Ta2Co2AlAs (I-42d)

Ta2Co2AlAs was built from Ta2Co2AlSb (I-42d) by replacing Sb by As.

VASP relaxed the cell in HSE06, with PBE PAW potentials (Al, Co, As, Ta_pv), a 450 eV cutoff, Gaussian smearing of 0.02 eV, 25% exact exchange screened at 0.2 1/Å, and energies, forces and stresses corrected to twice the k-points along each axis by r2SCAN's change. A copy was also relaxed with r2SCAN (VASP), the machine-learned potential SevenNet-0 and PBEsol (GPAW).

Computing times, on virtual CPUs of a shared Intel Xeon server
Method | k-points | One run
HSE06 (VASP) | 3×3×3 | not given
PBEsol (GPAW) | 6×6×6 | 3.7 min on 4 CPUs
r2SCAN (VASP) | 6×6×6 | not given
SevenNet-0 | n/a | under 1 s on 1 CPU
One run is the wall time to compute the 12-atom cell from scratch, at fixed geometry with those k-points, plus any analysis of its bands, orbitals and charges, which differs between methods. Semilocal runs correct the energies, forces and stresses of HSE06 (VASP) for a coarse k-mesh, and a single run's time leaves them out.

The properties listed below are for a state with no moment on Co. The HSE06 k-mesh is coarse, which can put its gap about 0.05 eV off.

Tetragonal, I-42d (No. 122), with a = 5.641 Å, c = 11.338 Å
Al 4a (0, 0, 0)
Co 8d (1/4, 0.242, 0.3750)
As 4b (0, 0, 1/2)
Ta 8c (0, 0, 0.2464)

Band gap (eV): HSE06 gives 1.29, r2SCAN gives 1.04, PBEsol gives 0.84
Formation energy (eV/atom): HSE06 gives −0.393, r2SCAN gives −0.464, SevenNet-0 gives −0.377, PBEsol gives −0.487
Volume per atom (Å³): HSE06 gives 15.03, r2SCAN gives 15.29, SevenNet-0 gives 15.74, PBEsol gives 15.18
Harmonic-mean hole mass (m_e): r2SCAN gives 0.51

In HSE06 the gap is direct; the conduction edge is mainly Co d.

At 0 K, SevenNet-0 finds almost no stiffness against one strain.